Computed properties of Zn2Hg2SSeTe2 (Cmm2)

Zn2Hg2SSeTe2 was derived from Cd4SSeTe2 (P-42m; itself made from Cd2SeTe by substitution) by replacing 50% of the Cd by Hg in an ordered pattern, then replacing Cd by Zn.

Our DFT code relaxed the cell in r2SCAN, with our DFT code's soft PAW datasets, plane waves to 500 eV, Gaussian smearing of 0.02 eV. That geometry also served for the hybrid HSE06 (VASP). A copy was also relaxed with PBEsol (our DFT code).

Computing times, on virtual CPUs of a shared Intel Xeon server
Method | k-points | One run
r2SCAN (our DFT code) | 4×4×4 | 1.7 min on 1 CPU
PBEsol (our DFT code) | 4×4×4 | 60 s on 1 CPU
revTPSS (VASP) | 4×4×4 | not given
TASK (VASP) | 4×4×4 | not given
sX-LDA (VASP) | 2×2×2 | not given
HSE06 (VASP) | 2×2×2 | not given
One run is the wall time to compute the 8-atom cell from scratch, at fixed geometry with those k-points, plus any analysis of its bands, orbitals and charges, which differs between methods.

Spin-orbit coupling is left out of the properties listed below, though the crystal holds Hg and Te. The formation energy's elemental references include the S8 molecule.

The crystal is orthorhombic (Cmm2). Its primitive cell in JSON:
{"lattice_angstrom": [[0.0, 6.0529, 0.0447], [0.0, 0.0447, 6.0529], [6.094, 0.0, 0.0]], "species": ["S", "Se", "Hg", "Hg", "Zn", "Zn", "Te", "Te"], "fractional": [[0.5, 0.5, 0.0195], [0.0, 0.0, 0.0307], [0.7503, 0.7503, 0.7734], [0.2497, 0.2497, 0.7734], [0.7375, 0.2625, 0.2274], [0.2625, 0.7375, 0.2274], [0.5, 0.0, 0.4741], [0.0, 0.5, 0.4741]]}

At 0 K, r2SCAN finds no imaginary vibration at the zone centre.

Property | Method and value
Band gap (eV) | r2SCAN gives 0.22, HSE06 gives 0.69, PBEsol gives 0.00
Formation energy (eV/atom) | r2SCAN gives −0.432, PBEsol gives −0.329
Volume per atom (Å³) | r2SCAN gives 27.91, PBEsol gives 27.26
Bulk modulus (GPa) | PBEsol gives 53

The r2SCAN gap is so narrow that the bands may be crossed or inverted.